Au2BaSnO4 (P-3m1)

Au2BaSnO4 was derived from Ag2PbSnO4 (P-3m1; itself made from ScAgO2 by substitution) by replacing Ag by Au, then replacing Pb by Ba.

Method
We optimised the atoms and lattice with plane-wave PBE in VASP, keeping the symmetry. For comparison we relaxed it with the machine-learned potential MACE-MPA-0.

Computing times, on virtual CPUs of a shared server
Method | k-points | One run
PBE (VASP) | 11×11×3 | 3.8 min on 1 CPU
MACE-MPA-0 | n/a | under 1 s on 1 CPU
One run is the wall time to compute the 8-atom cell from scratch, at fixed geometry with those k-points, plus any analysis of its bands, orbitals and charges, which differs between methods.

A machine-learned potential finds that this structure, once disturbed, distorts and gains at least 81 meV per atom. The density of states is a broadened average over interpolated bands, and can be 20% or more from the value at the Fermi level itself.

Structure
{"space_group": "P-3m1 (No. 164)", "abc_angstrom": [3.837, 3.837, 12.454], "angles": [90, 90, 120], "sites": [["O", "2d", 0.3333, 0.6667, 0.3872], ["O", "2d", 0.3333, 0.6667, 0.0697], ["Au", "2d", 0.3333, 0.6667, 0.2318], ["Sn", "1a", 0, 0, 0], ["Ba", "1b", 0, 0, 0.5]]}

Stability
At 0 K, MACE-MPA-0 finds it unstable, with imaginary vibration in a supercell of 32 atoms (down to 176i cm⁻¹).

Properties
Method | Formation energy (eV/atom) | Volume per atom (Å³) | Bulk modulus (GPa) | Density of states at E_F (states/eV per atom)
PBE | −1.005 | 19.85 | n/a | 0.70
MACE-MPA-0 | −1.115 | 19.57 | 53 | n/a

It has no band gap in PBE, and the states at the Fermi level are mainly O p and Au d.